Relaxed structures: Ta2Nb2CN

Biaxial strain was applied to Ta2Nb2CN in the (11-20) plane. Positive strain is tensile. The atoms and the rest of the lattice relaxed, so that the only stress is the imposed one.

Ta2Nb2CN (P3m1), relaxed in AM05 (VASP):
{"group": "P3m1", "cell": {"a": 3.1, "c": 9.701}, "sites": [["C", "1a", 0, 0, 0.5016], ["N", "1a", 0, 0, 0.9981], ["Nb", "1b", "1/3", "2/3", 0.122], ["Nb", "1c", "2/3", "1/3", 0.3741], ["Ta", "1b", "1/3", "2/3", 0.6281], ["Ta", "1c", "2/3", "1/3", 0.8762]]}

Ta2Nb2CN (P3m1), relaxed in vdW-DF3-opt1 (Quantum ESPRESSO):
{"group": "P3m1", "cell": {"a": 3.112, "c": 9.732}, "sites": [["C", "1a", 0, 0, 0.502], ["N", "1a", 0, 0, 0.9977], ["Nb", "1b", "1/3", "2/3", 0.1231], ["Nb", "1c", "2/3", "1/3", 0.3734], ["Ta", "1b", "1/3", "2/3", 0.6289], ["Ta", "1c", "2/3", "1/3", 0.875]]}

Ta2Nb2CN (P3m1), relaxed in HSE12s+SOC (our DFT code):
{"group": "P3m1", "cell": {"a": 3.097, "c": 9.762}, "sites": [["C", "1a", 0, 0, 0.5013], ["N", "1a", 0, 0, 0.998], ["Nb", "1b", "1/3", "2/3", 0.1231], ["Nb", "1c", "2/3", "1/3", 0.3738], ["Ta", "1b", "1/3", "2/3", 0.628], ["Ta", "1c", "2/3", "1/3", 0.8757]]}

Ta2Nb2CN (P3m1), -2% biaxial strain in the (11-20) plane, relaxed in r2SCAN (our DFT code):
{"group": "Cm", "cell": {"a": 5.29, "b": 3.162, "c": 9.597, "beta": 90.0}, "sites": [["C", "2a", 0.4996, 0.5, 0.5021], ["N", "2a", 0.0004, 0, 0.9973], ["Nb", "2a", 0.1659, 0.5, 0.3726], ["Nb", "2a", 0.3338, 0, 0.1242], ["Ta", "2a", 0.1667, 0.5, 0.8743], ["Ta", "2a", 0.3336, 0, 0.6295]]}

Ta2Nb2CN (P3m1), -2% biaxial strain in the (11-20) plane, relaxed in PBEsol (our DFT code):
{"group": "Cm", "cell": {"a": 5.271, "b": 3.149, "c": 9.517, "beta": 90.0}, "sites": [["C", "2a", 0.4996, 0.5, 0.5015], ["N", "2a", 0.0005, 0, 0.9981], ["Nb", "2a", 0.1654, 0.5, 0.3728], ["Nb", "2a", 0.3342, 0, 0.123], ["Ta", "2a", 0.1665, 0.5, 0.8757], ["Ta", "2a", 0.3338, 0, 0.6289]]}

Ta2Nb2CN (P3m1), -2% biaxial strain in the (11-20) plane, relaxed in AM05 (VASP):
{"group": "Cm", "cell": {"a": 5.263, "b": 3.144, "c": 9.507, "beta": 90.0}, "sites": [["C", "2a", 0.4996, 0.5, 0.5012], ["N", "2a", 0.0005, 0, 0.9985], ["Nb", "2a", 0.1654, 0.5, 0.3729], ["Nb", "2a", 0.3341, 0, 0.1229], ["Ta", "2a", 0.1665, 0.5, 0.8758], ["Ta", "2a", 0.3339, 0, 0.6287]]}

Ta2Nb2CN (P3m1), -2% biaxial strain in the (11-20) plane, relaxed in r2SCAN+SOC (our DFT code):
{"group": "Cm", "cell": {"a": 5.288, "b": 3.161, "c": 9.598, "beta": 90.0}, "sites": [["C", "2a", 0.4996, 0.5, 0.5022], ["N", "2a", 0.0004, 0, 0.9972], ["Nb", "2a", 0.166, 0.5, 0.3727], ["Nb", "2a", 0.3337, 0, 0.1241], ["Ta", "2a", 0.1668, 0.5, 0.8743], ["Ta", "2a", 0.3335, 0, 0.6295]]}

Ta2Nb2CN (P3m1), -2% biaxial strain in the (11-20) plane, relaxed in HSE06 (our DFT code):
{"group": "Cm", "cell": {"a": 5.268, "b": 3.147, "c": 9.569, "beta": 90.0}, "sites": [["C", "2a", 0.4997, 0.5, 0.5011], ["N", "2a", 0.0003, 0, 0.9984], ["Nb", "2a", 0.1658, 0.5, 0.3727], ["Nb", "2a", 0.3335, 0, 0.1237], ["Ta", "2a", 0.1668, 0.5, 0.8755], ["Ta", "2a", 0.3338, 0, 0.6286]]}

Ta2Nb2CN (P3m1), -2% biaxial strain in the (11-20) plane, relaxed in HSE12s+SOC (our DFT code):
{"group": "Cm", "cell": {"a": 5.257, "b": 3.139, "c": 9.567, "beta": 90.0}, "sites": [["C", "2a", 0.4997, 0.5, 0.501], ["N", "2a", 0.0003, 0, 0.9984], ["Nb", "2a", 0.1661, 0.5, 0.3728], ["Nb", "2a", 0.3334, 0, 0.1237], ["Ta", "2a", 0.167, 0.5, 0.8755], ["Ta", "2a", 0.3335, 0, 0.6286]]}

Ta2Nb2CN (P3m1), -1% biaxial strain in the (11-20) plane, relaxed in r2SCAN (our DFT code):
{"group": "Cm", "cell": {"a": 5.344, "b": 3.139, "c": 9.695, "beta": 90.0}, "sites": [["C", "2a", 0.4998, 0.5, 0.5023], ["N", "2a", 0.0002, 0, 0.997], ["Nb", "2a", 0.1662, 0.5, 0.3732], ["Nb", "2a", 0.3337, 0, 0.1239], ["Ta", "2a", 0.1667, 0.5, 0.8743], ["Ta", "2a", 0.3335, 0, 0.6292]]}

Ta2Nb2CN (P3m1), -1% biaxial strain in the (11-20) plane, relaxed in PBEsol (our DFT code):
{"group": "Cm", "cell": {"a": 5.325, "b": 3.127, "c": 9.614, "beta": 90.0}, "sites": [["C", "2a", 0.4998, 0.5, 0.5017], ["N", "2a", 0.0002, 0, 0.9979], ["Nb", "2a", 0.166, 0.5, 0.3734], ["Nb", "2a", 0.3338, 0, 0.1226], ["Ta", "2a", 0.1665, 0.5, 0.8758], ["Ta", "2a", 0.3336, 0, 0.6286]]}

Ta2Nb2CN (P3m1), -1% biaxial strain in the (11-20) plane, relaxed in AM05 (VASP):
{"group": "Cm", "cell": {"a": 5.316, "b": 3.122, "c": 9.604, "beta": 90.0}, "sites": [["C", "2a", 0.4998, 0.5, 0.5014], ["N", "2a", 0.0002, 0, 0.9983], ["Nb", "2a", 0.166, 0.5, 0.3735], ["Nb", "2a", 0.3338, 0, 0.1225], ["Ta", "2a", 0.1666, 0.5, 0.876], ["Ta", "2a", 0.3336, 0, 0.6284]]}

Ta2Nb2CN (P3m1), -1% biaxial strain in the (11-20) plane, relaxed in r2SCAN+SOC (our DFT code):
{"group": "Cm", "cell": {"a": 5.342, "b": 3.138, "c": 9.696, "beta": 90.0}, "sites": [["C", "2a", 0.4998, 0.5, 0.5024], ["N", "2a", 0.0002, 0, 0.9969], ["Nb", "2a", 0.1663, 0.5, 0.3733], ["Nb", "2a", 0.3335, 0, 0.1238], ["Ta", "2a", 0.1667, 0.5, 0.8744], ["Ta", "2a", 0.3334, 0, 0.6292]]}

Ta2Nb2CN (P3m1), -1% biaxial strain in the (11-20) plane, relaxed in HSE06 (our DFT code):
{"group": "Cm", "cell": {"a": 5.322, "b": 3.125, "c": 9.667, "beta": 90.0}, "sites": [["C", "2a", 0.4999, 0.5, 0.5012], ["N", "2a", 0.0001, 0, 0.9982], ["Nb", "2a", 0.1662, 0.5, 0.3733], ["Nb", "2a", 0.3335, 0, 0.1234], ["Ta", "2a", 0.1667, 0.5, 0.8755], ["Ta", "2a", 0.3337, 0, 0.6284]]}

Ta2Nb2CN (P3m1), -1% biaxial strain in the (11-20) plane, relaxed in HSE12s+SOC (our DFT code):
{"group": "Cm", "cell": {"a": 5.31, "b": 3.117, "c": 9.665, "beta": 90.0}, "sites": [["C", "2a", 0.4999, 0.5, 0.5012], ["N", "2a", 0.0002, 0, 0.9982], ["Nb", "2a", 0.1663, 0.5, 0.3733], ["Nb", "2a", 0.3334, 0, 0.1234], ["Ta", "2a", 0.1668, 0.5, 0.8756], ["Ta", "2a", 0.3334, 0, 0.6283]]}

Ta2Nb2CN (P3m1), +1% biaxial strain in the (11-20) plane, relaxed in r2SCAN (our DFT code):
{"group": "Cm", "cell": {"a": 5.452, "b": 3.095, "c": 9.891, "beta": 90.0}, "sites": [["C", "2a", 0.4998, 0.5, 0.4972], ["N", "2a", 0.0002, 0, 0.0035], ["Nb", "2a", 0.1671, 0.5, 0.8767], ["Nb", "2a", 0.3328, 0, 0.6256], ["Ta", "2a", 0.1668, 0.5, 0.3713], ["Ta", "2a", 0.3333, 0, 0.1256]]}

Ta2Nb2CN (P3m1), +1% biaxial strain in the (11-20) plane, relaxed in PBEsol (our DFT code):
{"group": "Cm", "cell": {"a": 5.432, "b": 3.084, "c": 9.808, "beta": 90.0}, "sites": [["C", "2a", 0.4998, 0.5, 0.4979], ["N", "2a", 0.0002, 0, 0.0025], ["Nb", "2a", 0.1671, 0.5, 0.8784], ["Nb", "2a", 0.3327, 0, 0.6253], ["Ta", "2a", 0.1669, 0.5, 0.3721], ["Ta", "2a", 0.3333, 0, 0.1238]]}

Ta2Nb2CN (P3m1), +1% biaxial strain in the (11-20) plane, relaxed in AM05 (VASP):
{"group": "Cm", "cell": {"a": 5.424, "b": 3.08, "c": 9.798, "beta": 90.0}, "sites": [["C", "2a", 0.4998, 0.5, 0.4982], ["N", "2a", 0.0003, 0, 0.0022], ["Nb", "2a", 0.1671, 0.5, 0.8785], ["Nb", "2a", 0.3327, 0, 0.6252], ["Ta", "2a", 0.1669, 0.5, 0.3723], ["Ta", "2a", 0.3333, 0, 0.1236]]}

Ta2Nb2CN (P3m1), +1% biaxial strain in the (11-20) plane, relaxed in r2SCAN+SOC (our DFT code):
{"group": "Cm", "cell": {"a": 5.45, "b": 3.094, "c": 9.891, "beta": 90.0}, "sites": [["C", "2a", 0.4998, 0.5, 0.4971], ["N", "2a", 0.0002, 0, 0.0036], ["Nb", "2a", 0.1669, 0.5, 0.8768], ["Nb", "2a", 0.3329, 0, 0.6255], ["Ta", "2a", 0.1667, 0.5, 0.3713], ["Ta", "2a", 0.3335, 0, 0.1256]]}

Ta2Nb2CN (P3m1), +1% biaxial strain in the (11-20) plane, relaxed in HSE06 (our DFT code):
{"group": "Cm", "cell": {"a": 5.43, "b": 3.082, "c": 9.862, "beta": 90.0}, "sites": [["C", "2a", 0.4999, 0.5, 0.4984], ["N", "2a", 0.0001, 0, 0.0022], ["Nb", "2a", 0.1667, 0.5, 0.8772], ["Nb", "2a", 0.333, 0, 0.6257], ["Ta", "2a", 0.1669, 0.5, 0.3722], ["Ta", "2a", 0.3334, 0, 0.1243]]}

Ta2Nb2CN (P3m1), +1% biaxial strain in the (11-20) plane, relaxed in HSE12s+SOC (our DFT code):
{"group": "Cm", "cell": {"a": 5.418, "b": 3.076, "c": 9.86, "beta": 90.0}, "sites": [["C", "2a", 0.4999, 0.5, 0.4985], ["N", "2a", 0.0001, 0, 0.0023], ["Nb", "2a", 0.1666, 0.5, 0.8772], ["Nb", "2a", 0.3331, 0, 0.6255], ["Ta", "2a", 0.1667, 0.5, 0.3723], ["Ta", "2a", 0.3336, 0, 0.1243]]}

Ta2Nb2CN (P3m1), +2% biaxial strain in the (11-20) plane, relaxed in r2SCAN (our DFT code):
{"group": "Cm", "cell": {"a": 5.506, "b": 3.075, "c": 9.989, "beta": 90.0}, "sites": [["C", "2a", 0.4996, 0.5, 0.4969], ["N", "2a", 0.0004, 0, 0.0039], ["Nb", "2a", 0.1675, 0.5, 0.8771], ["Nb", "2a", 0.3324, 0, 0.6249], ["Ta", "2a", 0.1669, 0.5, 0.3717], ["Ta", "2a", 0.3331, 0, 0.1256]]}

Ta2Nb2CN (P3m1), +2% biaxial strain in the (11-20) plane, relaxed in PBEsol (our DFT code):
{"group": "Cm", "cell": {"a": 5.486, "b": 3.066, "c": 9.905, "beta": 90.0}, "sites": [["C", "2a", 0.4996, 0.5, 0.4976], ["N", "2a", 0.0004, 0, 0.0028], ["Nb", "2a", 0.1674, 0.5, 0.8789], ["Nb", "2a", 0.3322, 0, 0.6246], ["Ta", "2a", 0.1671, 0.5, 0.3724], ["Ta", "2a", 0.3332, 0, 0.1236]]}

Ta2Nb2CN (P3m1), +2% biaxial strain in the (11-20) plane, relaxed in AM05 (VASP):
{"group": "Cm", "cell": {"a": 5.477, "b": 3.061, "c": 9.895, "beta": 90.0}, "sites": [["C", "2a", 0.4997, 0.5, 0.498], ["N", "2a", 0.0004, 0, 0.0024], ["Nb", "2a", 0.1673, 0.5, 0.8791], ["Nb", "2a", 0.3323, 0, 0.6245], ["Ta", "2a", 0.1672, 0.5, 0.3726], ["Ta", "2a", 0.3332, 0, 0.1234]]}

Ta2Nb2CN (P3m1), +2% biaxial strain in the (11-20) plane, relaxed in vdW-DF3-opt1 (Quantum ESPRESSO):
{"group": "Cm", "cell": {"a": 5.498, "b": 3.071, "c": 9.927, "beta": 90.0}, "sites": [["C", "2a", 0.4996, 0.5, 0.4976], ["N", "2a", 0.0005, 0, 0.0029], ["Nb", "2a", 0.1677, 0.5, 0.8778], ["Nb", "2a", 0.3321, 0, 0.6253], ["Ta", "2a", 0.1671, 0.5, 0.3718], ["Ta", "2a", 0.3331, 0, 0.1247]]}

Ta2Nb2CN (P3m1), +2% biaxial strain in the (11-20) plane, relaxed in r2SCAN+SOC (our DFT code):
{"group": "Cm", "cell": {"a": 5.504, "b": 3.074, "c": 9.989, "beta": 90.0}, "sites": [["C", "2a", 0.4997, 0.5, 0.4968], ["N", "2a", 0.0004, 0, 0.004], ["Nb", "2a", 0.167, 0.5, 0.8772], ["Nb", "2a", 0.3327, 0, 0.6248], ["Ta", "2a", 0.1667, 0.5, 0.3716], ["Ta", "2a", 0.3335, 0, 0.1255]]}

Ta2Nb2CN (P3m1), +2% biaxial strain in the (11-20) plane, relaxed in HSE06 (our DFT code):
{"group": "Cm", "cell": {"a": 5.483, "b": 3.063, "c": 9.96, "beta": 90.0}, "sites": [["C", "2a", 0.4999, 0.5, 0.4982], ["N", "2a", 0.0001, 0, 0.0025], ["Nb", "2a", 0.1666, 0.5, 0.8775], ["Nb", "2a", 0.3329, 0, 0.625], ["Ta", "2a", 0.1671, 0.5, 0.3724], ["Ta", "2a", 0.3334, 0, 0.1243]]}

Ta2Nb2CN (P3m1), +2% biaxial strain in the (11-20) plane, relaxed in HSE12s+SOC (our DFT code):
{"group": "Cm", "cell": {"a": 5.471, "b": 3.057, "c": 9.958, "beta": 90.0}, "sites": [["C", "2a", 0.4997, 0.5, 0.4982], ["N", "2a", 0.0004, 0, 0.0026], ["Nb", "2a", 0.1666, 0.5, 0.8775], ["Nb", "2a", 0.3328, 0, 0.6249], ["Ta", "2a", 0.1665, 0.5, 0.3726], ["Ta", "2a", 0.3341, 0, 0.1243]]}

Ta2Nb2CN (P3m1), +2% biaxial strain in the (11-20) plane, other dimensions held, relaxed in r2SCAN (our DFT code):
{"group": "Cm", "cell": {"a": 5.506, "b": 3.116, "c": 9.989, "beta": 90.0}, "sites": [["C", "2a", 0.4997, 0.5, 0.4967], ["N", "2a", 0.0004, 0, 0.004], ["Nb", "2a", 0.1671, 0.5, 0.878], ["Nb", "2a", 0.3327, 0, 0.6244], ["Ta", "2a", 0.1667, 0.5, 0.372], ["Ta", "2a", 0.3335, 0, 0.1249]]}

Ta2Nb2CN (P3m1), +2% biaxial strain in the (11-20) plane, other dimensions held, relaxed in PBEsol (our DFT code):
{"group": "Cm", "cell": {"a": 5.486, "b": 3.105, "c": 9.905, "beta": 90.0}, "sites": [["C", "2a", 0.4997, 0.5, 0.4975], ["N", "2a", 0.0003, 0, 0.0029], ["Nb", "2a", 0.167, 0.5, 0.8796], ["Nb", "2a", 0.3326, 0, 0.6241], ["Ta", "2a", 0.1669, 0.5, 0.3728], ["Ta", "2a", 0.3334, 0, 0.123]]}

Ta2Nb2CN (P3m1), +2% biaxial strain in the (11-20) plane, other dimensions held, relaxed in AM05 (VASP):
{"group": "Cm", "cell": {"a": 5.477, "b": 3.1, "c": 9.895, "beta": 90.0}, "sites": [["C", "2a", 0.4998, 0.5, 0.4978], ["N", "2a", 0.0002, 0, 0.0026], ["Nb", "2a", 0.1669, 0.5, 0.8798], ["Nb", "2a", 0.3327, 0, 0.624], ["Ta", "2a", 0.167, 0.5, 0.3729], ["Ta", "2a", 0.3333, 0, 0.1228]]}

Ta2Nb2CN (P3m1), +2% biaxial strain in the (11-20) plane, other dimensions held, relaxed in r2SCAN+SOC (our DFT code):
{"group": "Cm", "cell": {"a": 5.504, "b": 3.115, "c": 9.989, "beta": 90.0}, "sites": [["C", "2a", 0.4998, 0.5, 0.4967], ["N", "2a", 0.0002, 0, 0.0041], ["Nb", "2a", 0.1667, 0.5, 0.8781], ["Nb", "2a", 0.333, 0, 0.6244], ["Ta", "2a", 0.1667, 0.5, 0.3719], ["Ta", "2a", 0.3335, 0, 0.1248]]}

Ta2Nb2CN (P3m1), +2% biaxial strain in the (11-20) plane, other dimensions held, relaxed in HSE06 (our DFT code):
{"group": "Cm", "cell": {"a": 5.483, "b": 3.104, "c": 9.96, "beta": 90.0}, "sites": [["C", "2a", 0.4999, 0.5, 0.498], ["N", "2a", 0.0002, 0, 0.0027], ["Nb", "2a", 0.1666, 0.5, 0.8784], ["Nb", "2a", 0.333, 0, 0.6246], ["Ta", "2a", 0.1668, 0.5, 0.3728], ["Ta", "2a", 0.3336, 0, 0.1236]]}

Ta2Nb2CN (P3m1), +2% biaxial strain in the (11-20) plane, other dimensions held, relaxed in HSE12s+SOC (our DFT code):
{"group": "Cm", "cell": {"a": 5.471, "b": 3.097, "c": 9.958, "beta": 90.0}, "sites": [["C", "2a", 0.4999, 0.5, 0.4982], ["N", "2a", 0.0001, 0, 0.0026], ["Nb", "2a", 0.1665, 0.5, 0.8782], ["Nb", "2a", 0.3331, 0, 0.6245], ["Ta", "2a", 0.1667, 0.5, 0.3728], ["Ta", "2a", 0.3336, 0, 0.1236]]}
